Relaxed structures: Be

Hydrostatic pressure was applied to Be. The atoms and the lattice relaxed at each pressure.

Be (P63/mmc), relaxed in r2SCAN+rVV10 (VASP):
{"group": "P6_3/mmc", "cell": {"a": 2.262, "c": 3.572}, "sites": [["Be", "2d", "1/3", "2/3", 0.75]]}

Be (P63/mmc), at 4 GPa, relaxed in PBEsol (VASP):
{"group": "P6_3/mmc", "cell": {"a": 2.233, "c": 3.529}, "sites": [["Be", "2d", "1/3", "2/3", 0.75]]}

Be (P63/mmc), at 4 GPa, relaxed in r2SCAN+rVV10 (VASP):
{"group": "P6_3/mmc", "cell": {"a": 2.238, "c": 3.538}, "sites": [["Be", "2d", "1/3", "2/3", 0.75]]}

Be (P63/mmc), at 8 GPa, relaxed in PBEsol (VASP):
{"group": "P6_3/mmc", "cell": {"a": 2.211, "c": 3.498}, "sites": [["Be", "2d", "1/3", "2/3", 0.75]]}

Be (P63/mmc), at 8 GPa, relaxed in r2SCAN+rVV10 (VASP):
{"group": "P6_3/mmc", "cell": {"a": 2.217, "c": 3.508}, "sites": [["Be", "2d", "1/3", "2/3", 0.75]]}

Be (P63/mmc), at 12 GPa, relaxed in PBEsol (VASP):
{"group": "P6_3/mmc", "cell": {"a": 2.192, "c": 3.471}, "sites": [["Be", "2d", "1/3", "2/3", 0.75]]}

Be (P63/mmc), at 12 GPa, relaxed in r2SCAN+rVV10 (VASP):
{"group": "P6_3/mmc", "cell": {"a": 2.197, "c": 3.48}, "sites": [["Be", "2d", "1/3", "2/3", 0.75]]}

Be (P63/mmc), at 16 GPa, relaxed in PBEsol (VASP):
{"group": "P6_3/mmc", "cell": {"a": 2.174, "c": 3.445}, "sites": [["Be", "2d", "1/3", "2/3", 0.75]]}

Be (P63/mmc), at 16 GPa, relaxed in PBE (GPAW):
{"group": "P6_3/mmc", "cell": {"a": 2.188, "c": 3.464}, "sites": [["Be", "2d", "1/3", "2/3", 0.75]]}

Be (P63/mmc), at 16 GPa, relaxed in r2SCAN+rVV10 (VASP):
{"group": "P6_3/mmc", "cell": {"a": 2.179, "c": 3.455}, "sites": [["Be", "2d", "1/3", "2/3", 0.75]]}
